Relaxed structures: Ag7Cu2

One point defect at a time was put into Ag7Cu2: Ag vacancy (next to 6 Ag and 6 Cu); Cu interstitial. The perfect cell has 36 atoms. Its lattice was held, and the atoms relaxed.

Ag7Cu2 (R-3), relaxed in r2SCAN:
{"group": "R-3", "cell": {"a": 4.939, "c": 20.567}, "sites": [["Ag", "3a", 0, 0, 0], ["Ag", "18f", 0.0004, 0.6607, 0.8919], ["Cu", "6c", 0, 0, 0.3333]]}

Ag7Cu2 (R-3), relaxed in PBEsol:
{"group": "R-3", "cell": {"a": 4.879, "c": 20.402}, "sites": [["Ag", "3a", 0, 0, 0], ["Ag", "18f", 0.0003, 0.3389, 0.8916], ["Cu", "6c", 0, 0, 0.3333]]}

Ag7Cu2 (R-3), relaxed in r2SCAN+D3(BJ)-ATM:
{"group": "R-3", "cell": {"a": 4.917, "c": 20.494}, "sites": [["Ag", "3a", 0, 0, 0], ["Ag", "18f", 0.0004, 0.3395, 0.8918], ["Cu", "6c", 0, 0, 0.3333]]}

A neutral Ag vacancy (next to 6 Ag and 6 Cu) in Ag7Cu2 (R-3), 36-atom cell, relaxed in r2SCAN:
{"group": "R-3", "cell": {"a": 9.877, "c": 20.567}, "sites": [["Ag", "9e", 0, 0.5, 0], ["Ag", "18f", 0.0013, 0.8348, 0.0984], ["Ag", "18f", 0.0018, 0.6704, 0.8919], ["Ag", "18f", 0.0018, 0.8359, 0.7791], ["Ag", "18f", 0.0044, 0.168, 0.558], ["Cu", "6c", 0, 0, 0.331], ["Cu", "18f", 0.0184, 0.5107, 0.3343]]}

A neutral Ag vacancy (next to 6 Ag and 6 Cu) in Ag7Cu2 (R-3), 36-atom cell, relaxed in PBEsol:
{"group": "R-3", "cell": {"a": 9.759, "c": 20.402}, "sites": [["Ag", "9e", 0, 0.5, 0], ["Ag", "18f", 0.0011, 0.8348, 0.1002], ["Ag", "18f", 0.0014, 0.6651, 0.5582], ["Ag", "18f", 0.002, 0.8356, 0.7786], ["Ag", "18f", 0.0041, 0.1679, 0.5581], ["Cu", "6c", 0, 0, 0.3313], ["Cu", "18f", 0.0137, 0.5082, 0.3341]]}

A neutral Ag vacancy (next to 6 Ag and 6 Cu) in Ag7Cu2 (R-3), 36-atom cell, relaxed in r2SCAN+D3(BJ)-ATM:
{"group": "R-3", "cell": {"a": 9.834, "c": 20.494}, "sites": [["Ag", "9e", 0, 0.5, 0], ["Ag", "18f", 0.0013, 0.835, 0.0984], ["Ag", "18f", 0.0017, 0.6648, 0.5584], ["Ag", "18f", 0.0019, 0.8358, 0.779], ["Ag", "18f", 0.0044, 0.168, 0.5581], ["Cu", "6c", 0, 0, 0.331], ["Cu", "18f", 0.0171, 0.5101, 0.3342]]}

A neutral Cu interstitial in Ag7Cu2 (R-3), 36-atom cell, relaxed in r2SCAN:
37
Lattice="0 -5.7026 -6.8557 -4.9386 2.8513 -6.8557 4.9386 2.8513 -6.8557" pbc="T T T"
Ag -1.6 -0.035 -15.961
Ag 0.844 1.341 -15.979
Ag 0.835 -1.468 -15.921
Cu -0.932 3.775 -13.969
Ag -0.281 -2.815 -13.693
Ag -4.699 -2.599 -13.719
Cu 2.368 -1.516 -13.709
Cu -2.423 -1.245 -13.706
Cu -0.023 -0.163 -13.728
Ag -2.359 1.515 -13.739
Cu 0.578 2.179 -13.552
Ag 4.109 -1.375 -11.569
Ag 1.598 0.013 -11.571
Ag -3.197 -2.875 -11.484
Ag -3.267 -0.012 -11.458
Ag -0.775 4.311 -11.476
Ag 1.66 -2.778 -11.436
Ag -0.838 -1.381 -11.416
Ag -0.8 1.45 -11.44
Ag 1.732 2.851 -11.37
Ag 3.242 -0.068 -9.295
Ag 0.877 -4.235 -9.162
Ag -1.599 -2.992 -9.133
Ag 0.782 -1.421 -9.064
Ag -1.657 -0.011 -9.056
Ag 0.776 1.386 -9.098
Ag -1.731 2.828 -9.103
Ag -4.104 1.338 -9.024
Ag 3.282 2.766 -8.956
Cu 0.255 -2.784 -6.86
Ag -2.104 -1.663 -6.87
Cu -0.013 -0.014 -6.845
Cu -2.497 1.239 -6.815
Cu 1.882 1.606 -6.775
Ag -0.703 -1.406 -4.565
Ag 1.688 0.039 -4.634
Ag -0.786 1.37 -4.622

A neutral Cu interstitial in Ag7Cu2 (R-3), 36-atom cell, relaxed in PBEsol:
37
Lattice="0 -5.6342 -6.8007 -4.8794 2.8171 -6.8007 4.8794 2.8171 -6.8007" pbc="T T T"
Ag -1.588 -0.013 -15.851
Ag 0.82 -1.436 -15.807
Ag 0.822 1.371 -15.811
Cu -0.735 3.702 -13.912
Cu 2.362 -1.477 -13.607
Cu -2.391 -1.282 -13.604
Cu -0.054 -0.277 -13.627
Ag -2.285 1.5 -13.622
Cu 0.513 1.977 -13.333
Ag 1.56 0.018 -11.489
Ag -3.204 -2.834 -11.381
Ag 1.625 -2.751 -11.369
Ag 4.045 -1.354 -11.441
Ag -3.237 -0.024 -11.378
Ag -0.793 4.252 -11.419
Ag -0.843 -1.396 -11.328
Ag -0.838 1.41 -11.265
Ag 1.686 2.819 -11.27
Ag 3.189 -0.038 -9.215
Ag 0.861 -4.162 -9.1
Ag -1.595 -2.927 -9.057
Ag 0.78 -1.391 -9.007
Ag -1.636 0.006 -8.966
Ag -4.028 1.391 -9.037
Ag 0.781 1.381 -9.011
Ag -1.693 2.833 -9.011
Ag 3.252 2.752 -8.903
Ag 0.179 -5.319 -6.811
Cu 0.261 -2.711 -6.81
Ag -2.07 -1.599 -6.816
Cu 0.037 -0.009 -6.786
Cu -2.57 1.255 -6.765
Ag -0.228 2.765 -6.777
Cu 2.008 1.563 -6.743
Ag 1.653 0.045 -4.602
Ag -0.813 1.35 -4.57
Ag -0.712 -1.39 -4.539

A neutral Cu interstitial in Ag7Cu2 (R-3), 36-atom cell, relaxed in r2SCAN+D3(BJ)-ATM:
37
Lattice="0 -5.6774 -6.8313 -4.9168 2.8387 -6.8313 4.9168 2.8387 -6.8313" pbc="T T T"
Ag 0.833 -1.462 -15.862
Ag -1.593 -0.036 -15.902
Ag 0.841 1.333 -15.925
Cu -0.936 3.759 -13.914
Ag -4.683 -2.588 -13.67
Cu 2.368 -1.51 -13.659
Cu -2.414 -1.244 -13.657
Cu -0.018 -0.159 -13.678
Ag -2.351 1.506 -13.69
Ag -0.28 -2.8 -13.645
Cu 0.577 2.178 -13.511
Ag 4.093 -1.37 -11.524
Ag 1.594 0.012 -11.527
Ag -3.183 -2.861 -11.445
Ag 1.654 -2.767 -11.395
Ag -0.833 -1.375 -11.375
Ag -3.252 -0.011 -11.417
Ag -0.795 1.444 -11.403
Ag -0.77 4.292 -11.432
Ag 1.725 2.838 -11.333
Ag 3.228 -0.069 -9.259
Ag 0.872 -4.219 -9.13
Ag -1.591 -2.978 -9.101
Ag 0.773 1.379 -9.067
Ag -1.722 2.814 -9.073
Ag 0.78 -1.416 -9.031
Ag -1.65 -0.012 -9.023
Ag -4.087 1.332 -8.99
Ag 3.268 2.754 -8.928
Cu 0.25 -2.773 -6.835
Ag -2.098 -1.658 -6.845
Cu -0.015 -0.017 -6.821
Cu -2.485 1.242 -6.792
Cu 1.869 1.6 -6.752
Ag 1.681 0.038 -4.618
Ag -0.782 1.365 -4.607
Ag -0.701 -1.4 -4.549
